Relaxed structures: GaAlPAs

Hydrostatic pressure was applied to GaAlPAs. The atoms and the lattice relaxed at each pressure.

GaAlPAs (Pmm2), at 1.5 GPa, relaxed in LDA (SIESTA):
{"group": "Pmm2", "cell": {"a": 3.897, "b": 3.9, "c": 5.508}, "sites": [["Al", "1a", 0, 0, 0.9909], ["As", "1c", 0.5, 0, 0.2496], ["Ga", "1d", 0.5, 0.5, 0.509], ["P", "1b", 0, 0.5, 0.7505]]}

GaAlPAs (Pmm2), at 3 GPa, relaxed in LDA (SIESTA):
{"group": "Pmm2", "cell": {"a": 3.875, "b": 3.878, "c": 5.476}, "sites": [["Al", "1a", 0, 0, 0.9908], ["As", "1c", 0.5, 0, 0.2496], ["Ga", "1d", 0.5, 0.5, 0.5091], ["P", "1b", 0, 0.5, 0.7504]]}

GaAlPAs (Pmm2), at 6 GPa, relaxed in PBEsol (VASP):
{"group": "Pmm2", "cell": {"a": 3.846, "b": 3.85, "c": 5.437}, "sites": [["Al", "1a", 0, 0, 0.9906], ["As", "1c", 0.5, 0, 0.2504], ["Ga", "1d", 0.5, 0.5, 0.5092], ["P", "1b", 0, 0.5, 0.7498]]}

GaAlPAs (Pmm2), at 6 GPa, relaxed in LDA (SIESTA):
{"group": "Pmm2", "cell": {"a": 3.836, "b": 3.839, "c": 5.42}, "sites": [["Al", "1a", 0, 0, 0.9907], ["As", "1c", 0.5, 0, 0.2496], ["Ga", "1d", 0.5, 0.5, 0.5093], ["P", "1b", 0, 0.5, 0.7504]]}
